In2Ga4P5As (P3m1)

The starting structure is that of GaP (F-43m), with 1/6 of the P replaced by As and 1/3 of the Ga replaced by In in one ordered arrangement.

r2SCAN: meta-GGA DFT (our DFT code), gave the structure
PBEsol: plane-wave DFT (our DFT code), relaxed for itself
SevenNet-0: machine-learned potential, relaxed for itself
PBEsol+D3(BJ): plane-wave DFT (GPAW), relaxed for itself

Computing times, on virtual CPUs of a shared AMD EPYC server
Method | k-points | One run
r2SCAN (our DFT code) | 7×7×1 | 41 s on 1 CPU
r2SCAN (VASP) | 7×7×1 | not given
PBEsol (our DFT code) | 7×7×1 | 25 s on 1 CPU
PBEsol+D3(BJ) (GPAW) | 7×7×1 | not given
r2SCAN+rVV10 (our DFT code) | 7×7×1 | 70 s on 6 CPUs
revPBE0 (our DFT code) | 3×3×1 | 57 s on 1 CPU
revPBE0 (VASP) | 4×4×1 | not given
HSE06 (VASP) | 3×3×1 | not given
SevenNet-0 | n/a | under 1 s on 1 CPU
One run is the wall time to compute the 12-atom cell from scratch, at fixed geometry with those k-points, plus any analysis of its bands, orbitals and charges, which differs between methods. Semilocal runs correct the energies, forces and stresses of revPBE0 (our DFT code) and HSE06 (VASP) for a coarse k-mesh, and a single run's time leaves them out.

The formation energy's elemental references include orthorhombic P. The hardness isn't simulated, but is estimated as 0.151 times the shear modulus, by Teter's empirical rule. In tests on known covalent crystals, that was typically within 20% of the measured hardness, and at times 50% off. It leaves out the hardening of real samples by alloying, dopants and other defects.

The crystal is trigonal (P3m1). Its primitive cell in POSCAR format:
In2Ga4P5As
1.0
3.9857 0 0
-1.9929 3.4518 0
0 0 19.5961
P Ga As In
5 4 1 2
Direct
0 0 0.1194
0.3333 0.6667 0.2989
0 0 0.6244
0.3333 0.6667 0.7821
0.6667 0.3333 0.9616
0 0 0.9994
0.6667 0.3333 0.3366
0 0 0.504
0.3333 0.6667 0.6621
0.6667 0.3333 0.4616
0.3333 0.6667 0.1686
0.6667 0.3333 0.8314

In has 4 P at 2.50 to 2.55 Å.

At 0 K, PBEsol finds no imaginary vibration at the zone centre.

Formation energy (eV/atom): r2SCAN gives −0.431, PBEsol gives −0.297, SevenNet-0 gives −0.319, PBEsol+D3(BJ) gives −0.247
Bulk modulus (GPa): PBEsol gives 75, SevenNet-0 gives 65
Vickers hardness estimate (GPa): PBEsol gives 6.4, SevenNet-0 gives 4.1
Shear modulus (GPa): PBEsol gives 42, SevenNet-0 gives 27